Relaxed structures: Hf2ZrCN

In Hf2ZrCN, one N atom in 7 was replaced by B, O or P. All runs used one cell of 35 atoms, in which the atoms and the lattice relaxed.

B substituting for N in Hf2ZrCN (R3m), 1 in 7, relaxed in PBE (VASP):
{"group": "R3", "cell": {"a": 8.704, "c": 23.724}, "sites": [["B", "3a", 0, 0, 0.3223], ["C", "3a", 0, 0, 0.1042], ["C", "9b", 0.0483, 0.8102, 0.771], ["C", "9b", 0.1417, 0.4271, 0.1049], ["Hf", "3a", 0, 0, 0.4895], ["Hf", "3a", 0, 0, 0.7144], ["Hf", "9b", 0.0471, 0.8091, 0.1554], ["Hf", "9b", 0.0482, 0.8082, 0.3812], ["Hf", "9b", 0.1419, 0.4283, 0.7143], ["Hf", "9b", 0.1446, 0.4285, 0.4897], ["N", "9b", 0.047, 0.8107, 0.9916], ["N", "9b", 0.1434, 0.4314, 0.3249], ["Zr", "3a", 0, 0, 0.9389], ["Zr", "9b", 0.0457, 0.8068, 0.6063], ["Zr", "9b", 0.1361, 0.4205, 0.9377]]}

O substituting for N in Hf2ZrCN (R3m), 1 in 7, relaxed in PBE (VASP):
{"group": "R3", "cell": {"a": 8.681, "c": 23.583}, "sites": [["C", "3a", 0, 0, 0.8958], ["C", "9b", 0.0474, 0.237, 0.5629], ["C", "9b", 0.1424, 0.7142, 0.8959], ["Hf", "3a", 0, 0, 0.2858], ["Hf", "3a", 0, 0, 0.5102], ["Hf", "9b", 0.0461, 0.2374, 0.1764], ["Hf", "9b", 0.0469, 0.2377, 0.9526], ["Hf", "9b", 0.1393, 0.7153, 0.2849], ["Hf", "9b", 0.1437, 0.714, 0.5096], ["N", "9b", 0.0485, 0.2386, 0.3418], ["N", "9b", 0.1418, 0.7141, 0.6752], ["O", "3a", 0, 0, 0.6739], ["Zr", "3a", 0, 0, 0.0625], ["Zr", "9b", 0.0483, 0.2422, 0.7298], ["Zr", "9b", 0.1431, 0.7159, 0.0613]]}

P substituting for N in Hf2ZrCN (R3m), 1 in 7, relaxed in PBE (VASP):
{"group": "R3", "cell": {"a": 8.768, "c": 23.733}, "sites": [["C", "3a", 0, 0, 0.8958], ["C", "9b", 0.0477, 0.2398, 0.5616], ["C", "9b", 0.1448, 0.7167, 0.8954], ["Hf", "3a", 0, 0, 0.2853], ["Hf", "3a", 0, 0, 0.5103], ["Hf", "9b", 0.047, 0.2376, 0.952], ["Hf", "9b", 0.0504, 0.2389, 0.1768], ["Hf", "9b", 0.1362, 0.7162, 0.2841], ["Hf", "9b", 0.1431, 0.7138, 0.5109], ["N", "9b", 0.0444, 0.2328, 0.3416], ["N", "9b", 0.1437, 0.712, 0.6748], ["P", "3a", 0, 0, 0.6816], ["Zr", "3a", 0, 0, 0.0609], ["Zr", "9b", 0.0518, 0.263, 0.7317], ["Zr", "9b", 0.1398, 0.7123, 0.0598]]}
